Relaxed structures: HfTi2O6

In HfTi2O6, every Ti atom was replaced by Zr or Nb. Each began in the structure of HfTi2O6, and the atoms and the lattice relaxed within its symmetry.

HfNb2O6 (C2), held on the lattice of HfTi2O6, relaxed in PBE (VASP):
{"group": "C2", "cell": {"a": 10.345, "b": 5.795, "c": 6.46, "beta": 90.59}, "sites": [["Hf", "2a", 0, 0.5389, 0], ["Nb", "4c", 0.2286, 0.2286, 0.3218], ["O", "4c", 0.0669, 0.3337, 0.2146], ["O", "4c", 0.1419, 0.7217, 0.8881], ["O", "4c", 0.2246, 0.9465, 0.4722]]}
